Relaxed structures: MgSe

In MgSe, one Mg atom in 27 was replaced by Na or Cd. All runs used one cell of 54 atoms, in which the atoms and the lattice relaxed.

MgSe (Fm-3m), relaxed in mBEEF (VASP):
{"group": "Fm-3m", "cell": {"a": 5.451}, "sites": [["Mg", "4a", 0, 0, 0], ["Se", "4b", 0, 0, 0.5]]}

MgSe (Fm-3m), relaxed in r2SCAN+D4 (our DFT code):
{"group": "Fm-3m", "cell": {"a": 5.451}, "sites": [["Mg", "4a", 0, 0, 0], ["Se", "4b", 0, 0, 0.5]]}

Na substituting for Mg in MgSe (Fm-3m), 1 in 27, relaxed in r2SCAN (our DFT code):
{"group": "Fm-3m", "cell": {"a": 16.448}, "sites": [["Mg", "24e", 0, 0, 0.3335], ["Mg", "32f", 0.1664, 0.1664, 0.3336], ["Mg", "48h", 0, 0.1654, 0.1654], ["Na", "4a", 0, 0, 0], ["Se", "4b", 0, 0, 0.5], ["Se", "24e", 0, 0, 0.1729], ["Se", "32f", 0.1669, 0.1669, 0.1669], ["Se", "48i", 0, 0.1672, 0.3328]]}

Na substituting for Mg in MgSe (Fm-3m), 1 in 27, relaxed in PBEsol (our DFT code):
{"group": "Fm-3m", "cell": {"a": 16.38}, "sites": [["Mg", "24e", 0, 0, 0.3337], ["Mg", "32f", 0.1664, 0.1664, 0.3336], ["Mg", "48h", 0, 0.1654, 0.1654], ["Na", "4a", 0, 0, 0], ["Se", "4b", 0, 0, 0.5], ["Se", "24e", 0, 0, 0.173], ["Se", "32f", 0.1669, 0.1669, 0.1669], ["Se", "48i", 0, 0.1672, 0.3328]]}

Na substituting for Mg in MgSe (Fm-3m), 1 in 27, relaxed in mBEEF (VASP):
{"group": "Fm-3m", "cell": {"a": 16.384}, "sites": [["Mg", "24e", 0, 0, 0.3335], ["Mg", "32f", 0.1664, 0.1664, 0.3336], ["Mg", "48h", 0, 0.1655, 0.1655], ["Na", "4a", 0, 0, 0], ["Se", "4b", 0, 0, 0.5], ["Se", "24e", 0, 0, 0.1732], ["Se", "32f", 0.1669, 0.1669, 0.1669], ["Se", "48i", 0, 0.1672, 0.3328]]}

Na substituting for Mg in MgSe (Fm-3m), 1 in 27, relaxed in r2SCAN+D4 (our DFT code):
{"group": "Fm-3m", "cell": {"a": 16.383}, "sites": [["Mg", "24e", 0, 0, 0.3336], ["Mg", "32f", 0.1664, 0.1664, 0.3336], ["Mg", "48h", 0, 0.1654, 0.1654], ["Na", "4a", 0, 0, 0], ["Se", "4b", 0, 0, 0.5], ["Se", "24e", 0, 0, 0.1728], ["Se", "32f", 0.1669, 0.1669, 0.1669], ["Se", "48i", 0, 0.1671, 0.3328]]}

Cd substituting for Mg in MgSe (Fm-3m), 1 in 27, relaxed in r2SCAN (our DFT code):
{"group": "Fm-3m", "cell": {"a": 16.448}, "sites": [["Cd", "4a", 0, 0, 0], ["Mg", "24e", 0, 0, 0.3342], ["Mg", "32f", 0.1666, 0.1666, 0.3334], ["Mg", "48h", 0, 0.1669, 0.1669], ["Se", "4b", 0, 0, 0.5], ["Se", "24e", 0, 0, 0.1697], ["Se", "32f", 0.1666, 0.1666, 0.1666], ["Se", "48i", 0, 0.1666, 0.3334]]}

Cd substituting for Mg in MgSe (Fm-3m), 1 in 27, relaxed in PBEsol (our DFT code):
{"group": "Fm-3m", "cell": {"a": 16.377}, "sites": [["Cd", "4a", 0, 0, 0], ["Mg", "24e", 0, 0, 0.3342], ["Mg", "32f", 0.1666, 0.1666, 0.3334], ["Mg", "48h", 0, 0.1668, 0.1668], ["Se", "4b", 0, 0, 0.5], ["Se", "24e", 0, 0, 0.1693], ["Se", "32f", 0.1667, 0.1667, 0.1667], ["Se", "48i", 0, 0.1666, 0.3334]]}

Cd substituting for Mg in MgSe (Fm-3m), 1 in 27, relaxed in mBEEF (VASP):
{"group": "Fm-3m", "cell": {"a": 16.388}, "sites": [["Cd", "4a", 0, 0, 0], ["Mg", "24e", 0, 0, 0.3343], ["Mg", "32f", 0.1666, 0.1666, 0.3334], ["Mg", "48h", 0, 0.1669, 0.1669], ["Se", "4b", 0, 0, 0.5], ["Se", "24e", 0, 0, 0.1704], ["Se", "32f", 0.1666, 0.1666, 0.1666], ["Se", "48i", 0, 0.1667, 0.3333]]}

Cd substituting for Mg in MgSe (Fm-3m), 1 in 27, relaxed in r2SCAN+D4 (our DFT code):
{"group": "Fm-3m", "cell": {"a": 16.383}, "sites": [["Cd", "4a", 0, 0, 0], ["Mg", "24e", 0, 0, 0.3342], ["Mg", "32f", 0.1666, 0.1666, 0.3334], ["Mg", "48h", 0, 0.1669, 0.1669], ["Se", "4b", 0, 0, 0.5], ["Se", "24e", 0, 0, 0.1698], ["Se", "32f", 0.1666, 0.1666, 0.1666], ["Se", "48i", 0, 0.1666, 0.3334]]}

Cd substituting for Mg in MgSe (Fm-3m), 1 in 27, relaxed in HSE06 (VASP):
{"group": "Fm-3m", "cell": {"a": 16.4}, "sites": [["Cd", "4a", 0, 0, 0], ["Mg", "24e", 0, 0, 0.3343], ["Mg", "32f", 0.1666, 0.1666, 0.3334], ["Mg", "48h", 0, 0.1669, 0.1669], ["Se", "4b", 0, 0, 0.5], ["Se", "24e", 0, 0, 0.1701], ["Se", "32f", 0.1666, 0.1666, 0.1666], ["Se", "48i", 0, 0.1666, 0.3334]]}
